Relaxed structures: AlInN2

In AlInN2, a fraction x of the In atoms was replaced by B. Every composition used one cell of 12 atoms with 3 of these sites, and the atoms and the lattice relaxed.

AlInN2 (Cm), relaxed in PBEsol (VASP):
{"group": "Cm", "cell": {"a": 5.756, "b": 9.932, "c": 5.34, "beta": 90.0}, "sites": [["Al", "2a", 0.1754, 0.5, 0.4999], ["Al", "4b", 0.3307, 0.3377, 0.999], ["In", "2a", 0.3442, 0, 0.0028], ["In", "4b", 0.1596, 0.1717, 0.5007], ["N", "2a", 0.2034, 0.5, 0.1414], ["N", "2a", 0.3628, 0, 0.5966], ["N", "4b", 0.1498, 0.1837, 0.0944], ["N", "4b", 0.317, 0.3495, 0.6456]]}

AlBN2 (Cm), relaxed in PBEsol (VASP):
{"group": "Cm", "cell": {"a": 4.947, "b": 8.535, "c": 4.533, "beta": 90.06}, "sites": [["Al", "2a", 0.3454, 0, 0.4915], ["Al", "4b", 0.1597, 0.1728, 0.9951], ["B", "2a", 0.1809, 0.5, 0.994], ["B", "4b", 0.3268, 0.3396, 0.5069], ["N", "2a", 0.2138, 0.5, 0.3574], ["N", "2a", 0.3721, 0, 0.911], ["N", "4b", 0.1424, 0.1888, 0.4085], ["N", "4b", 0.3149, 0.3538, 0.8524]]}
